Orthorhombic Mn2Os2O9 from first principles

The starting structure is that of Te2V2O9 (Fdd2), with V replaced by Mn, and Te replaced by Os.

Method
VASP relaxed the atoms and the lattice in PBE+U, with PBE PAW potentials (O, Mn_pv, Os), a 520 eV cutoff, Gaussian smearing of 0.05 eV, U = 3.9 eV on Mn d and 5×5×5 k-points along the computed cell's own vectors. r2SCAN was run once at that geometry, with no U, from the same starting spins. The spins are collinear and spin–orbit coupling is left out, so no moment has an orbital part. An atom's moment is the part within a sphere round it, so the atoms' moments needn't add up to the cell's. In a test, such moments on V to Ni lay typically 0.2 to 0.4 μB from measured ordered moments. In a test, a search of spin orders like the one below ended with antiparallel spins for three in four known antiferromagnets, and with parallel ones for seven in eight ferromagnets.

Computing times, on virtual CPUs of a shared Intel Xeon server
Method | k-points | Work | Runs | Total CPU time
PBE+U (VASP) | 5×5×5 | 1 cell of 26 atoms, relaxed | 8 | 7.2 h
r2SCAN (VASP) | 5×5×5 | 1 cell of 26 atoms, fixed geometry | 1 | 3.1 h
A total includes any relaxation, mostly from another method's geometry, and further runs for band edges, spin states, other properties or references, whose cells and meshes can differ.

The atoms moved far, or the cell changed much in shape, as it relaxed. So its bonds may not be those of the starting structure. The PBE+U formation energy is against the pure elements, each relaxed by the same method but with no U on Mn. It includes the fitted corrections of Wang et al. (2021) that the Materials Project uses: −0.687 eV for each O and −1.668 eV for each Mn. In a test on known compounds, such values lay typically 0.05 eV per atom from measured enthalpies, and over 0.18 in one case of ten. It doesn't show whether the crystal is stable against other compounds.

Results
Property | Method and value
Net spin moment of the 26-atom cell | PBE+U gives 0.00 μB, r2SCAN gives 0.00 μB
Formation energy | PBE+U gives −1.522 eV/atom
Volume | PBE+U gives 13.07 Å³ per atom

In PBE+U the state given has antiparallel spins that cancel, and a gap at the computed k-points. Its spins started with sizes of 5 μB on Mn. The crystal was first relaxed from a start with parallel spins, and two other patterns of signs were then tried at that geometry. The lower lay 27 meV per atom of Mn below the first state, so it was relaxed in its turn and is the one given. The first had parallel spins, with a net moment of 19.92 μB for this cell. An order that wasn't tried may lie lower. The relaxation kept the symmetry of the atoms and their starting spins. Any distortions of under 0.02 Å were then averaged out.

Structure
The crystal is orthorhombic (Fdd2). Its 26-atom cell in JSON:
{"lattice_angstrom": [[-3.491, 0.0, -3.3964], [3.491, 0.0, -3.3964], [-3.491, -14.3252, 0.0]], "species": ["O", "O", "O", "O", "O", "O", "O", "O", "O", "O", "O", "O", "O", "O", "O", "O", "O", "O", "Mn", "Mn", "Mn", "Mn", "Os", "Os", "Os", "Os"], "fractional": [[0.1352, 0.46, 0.899], [0.7841, 0.3111, 0.601], [0.3111, 0.7841, 0.399], [0.2668, 0.2668, 0.5], [0.2967, 0.2226, 0.3042], [0.46, 0.1352, 0.101], [0.7418, 0.3758, 0.412], [0.8438, 0.3526, 0.1974], [0.7138, 0.9038, 0.912], [0.6684, 0.351, 0.8042], [0.9052, 0.7912, 0.6974], [0.2226, 0.2967, 0.6958], [0.5168, 0.5168, 0.0], [0.9038, 0.7138, 0.088], [0.351, 0.6684, 0.1958], [0.3758, 0.7418, 0.588], [0.3526, 0.8438, 0.8026], [0.7912, 0.9052, 0.3026], [0.567, 0.0212, 0.6822], [0.9992, 0.089, 0.8178], [0.089, 0.9992, 0.1822], [0.0212, 0.567, 0.3178], [0.6282, 0.47, 0.1141], [0.1059, 0.4923, 0.6141], [0.47, 0.6282, 0.8859], [0.4923, 0.1059, 0.3859]]}

Spin moments in μB, in the same order of atoms:
PBE+U: 0.02 −0.02 0.02 0.00 −0.02 −0.02 0.02 0.01 0.02 −0.02 0.01 0.02 0.00 −0.02 0.02 −0.02 −0.01 −0.01 4.48 −4.48 4.48 −4.48 0.17 0.17 −0.17 −0.17
r2SCAN: 0.02 −0.02 0.02 0.00 −0.06 −0.02 0.02 0.04 0.02 −0.06 0.04 0.06 0.00 −0.02 0.06 −0.02 −0.04 −0.04 4.28 −4.28 4.28 −4.28 0.40 0.40 −0.40 −0.40